Relaxed structures: Ti3Pd

In Ti3Pd, one Pd atom in 8 was replaced by Cu, Ag or Au. All runs used one cell of 32 atoms, in which the atoms and the lattice relaxed.

Ti3Pd (Pm-3n), relaxed in optPBE-vdW (VASP):
{"group": "Pm-3n", "cell": {"a": 5.067}, "sites": [["Pd", "2a", 0, 0, 0], ["Ti", "6d", 0, 0.25, 0.5]]}

Cu substituting for Pd in Ti3Pd (Pm-3n), 1 in 8, relaxed in r2SCAN (our DFT code):
{"group": "Im-3", "cell": {"a": 10.066}, "sites": [["Cu", "2a", 0, 0, 0], ["Pd", "6b", 0, 0, 0.5], ["Pd", "8c", 0.25, 0.25, 0.25], ["Ti", "24g", 0, 0.1235, 0.2493], ["Ti", "24g", 0, 0.3744, 0.2508]]}

Cu substituting for Pd in Ti3Pd (Pm-3n), 1 in 8, relaxed in PBEsol (our DFT code):
{"group": "Im-3", "cell": {"a": 9.976}, "sites": [["Cu", "2a", 0, 0, 0], ["Pd", "6b", 0, 0, 0.5], ["Pd", "8c", 0.25, 0.25, 0.25], ["Ti", "24g", 0, 0.1236, 0.2494], ["Ti", "24g", 0, 0.3744, 0.2507]]}

Cu substituting for Pd in Ti3Pd (Pm-3n), 1 in 8, relaxed in optPBE-vdW (VASP):
{"group": "Im-3", "cell": {"a": 10.12}, "sites": [["Cu", "2a", 0, 0, 0], ["Pd", "6b", 0, 0, 0.5], ["Pd", "8c", 0.25, 0.25, 0.25], ["Ti", "24g", 0, 0.1238, 0.2494], ["Ti", "24g", 0, 0.3744, 0.2507]]}

Cu substituting for Pd in Ti3Pd (Pm-3n), 1 in 8, relaxed in HSE06 (our DFT code):
{"group": "Im-3", "cell": {"a": 10.052}, "sites": [["Cu", "2a", 0, 0, 0], ["Pd", "6b", 0, 0, 0.5], ["Pd", "8c", 0.25, 0.25, 0.25], ["Ti", "24g", 0, 0.1233, 0.2501], ["Ti", "24g", 0, 0.3736, 0.2516]]}

Ag substituting for Pd in Ti3Pd (Pm-3n), 1 in 8, relaxed in r2SCAN (our DFT code):
{"group": "Im-3", "cell": {"a": 10.101}, "sites": [["Ag", "2a", 0, 0, 0], ["Pd", "6b", 0, 0, 0.5], ["Pd", "8c", 0.25, 0.25, 0.25], ["Ti", "24g", 0, 0.1254, 0.2531], ["Ti", "24g", 0, 0.3744, 0.2505]]}

Ag substituting for Pd in Ti3Pd (Pm-3n), 1 in 8, relaxed in PBEsol (our DFT code):
{"group": "Im-3", "cell": {"a": 10.01}, "sites": [["Ag", "2a", 0, 0, 0], ["Pd", "6b", 0, 0, 0.5], ["Pd", "8c", 0.25, 0.25, 0.25], ["Ti", "24g", 0, 0.1253, 0.2531], ["Ti", "24g", 0, 0.3745, 0.2504]]}

Ag substituting for Pd in Ti3Pd (Pm-3n), 1 in 8, relaxed in optPBE-vdW (VASP):
{"group": "Im-3", "cell": {"a": 10.153}, "sites": [["Ag", "2a", 0, 0, 0], ["Pd", "6b", 0, 0, 0.5], ["Pd", "8c", 0.25, 0.25, 0.25], ["Ti", "24g", 0, 0.1253, 0.2532], ["Ti", "24g", 0, 0.3746, 0.2504]]}

Ag substituting for Pd in Ti3Pd (Pm-3n), 1 in 8, relaxed in HSE06 (our DFT code):
{"group": "Im-3", "cell": {"a": 10.083}, "sites": [["Ag", "2a", 0, 0, 0], ["Pd", "6b", 0, 0, 0.5], ["Pd", "8c", 0.25, 0.25, 0.25], ["Ti", "24g", 0, 0.1252, 0.2533], ["Ti", "24g", 0, 0.3738, 0.2511]]}

Au substituting for Pd in Ti3Pd (Pm-3n), 1 in 8, relaxed in r2SCAN (our DFT code):
{"group": "Im-3", "cell": {"a": 10.093}, "sites": [["Au", "2a", 0, 0, 0], ["Pd", "6b", 0, 0, 0.5], ["Pd", "8c", 0.25, 0.25, 0.25], ["Ti", "24g", 0, 0.125, 0.2516], ["Ti", "24g", 0, 0.3747, 0.2503]]}

Au substituting for Pd in Ti3Pd (Pm-3n), 1 in 8, relaxed in PBEsol (our DFT code):
{"group": "Im-3", "cell": {"a": 10.004}, "sites": [["Au", "2a", 0, 0, 0], ["Pd", "6b", 0, 0, 0.5], ["Pd", "8c", 0.25, 0.25, 0.25], ["Ti", "24g", 0, 0.1252, 0.2517], ["Ti", "24g", 0, 0.3748, 0.2501]]}

Au substituting for Pd in Ti3Pd (Pm-3n), 1 in 8, relaxed in optPBE-vdW (VASP):
{"group": "Im-3", "cell": {"a": 10.146}, "sites": [["Au", "2a", 0, 0, 0], ["Pd", "6b", 0, 0, 0.5], ["Pd", "8c", 0.25, 0.25, 0.25], ["Ti", "24g", 0, 0.1251, 0.2518], ["Ti", "24g", 0, 0.3748, 0.2502]]}

Au substituting for Pd in Ti3Pd (Pm-3n), 1 in 8, relaxed in r2SCAN+SOC (our DFT code):
{"group": "Im-3", "cell": {"a": 10.09}, "sites": [["Au", "2a", 0, 0, 0], ["Pd", "6b", 0, 0, 0.5], ["Pd", "8c", 0.25, 0.25, 0.25], ["Ti", "24g", 0, 0.125, 0.2514], ["Ti", "24g", 0, 0.3747, 0.2503]]}

Au substituting for Pd in Ti3Pd (Pm-3n), 1 in 8, relaxed in HSE06 (our DFT code):
{"group": "Im-3", "cell": {"a": 10.075}, "sites": [["Au", "2a", 0, 0, 0], ["Pd", "6b", 0, 0, 0.5], ["Pd", "8c", 0.25, 0.25, 0.25], ["Ti", "24g", 0, 0.1247, 0.2516], ["Ti", "24g", 0, 0.3742, 0.251]]}
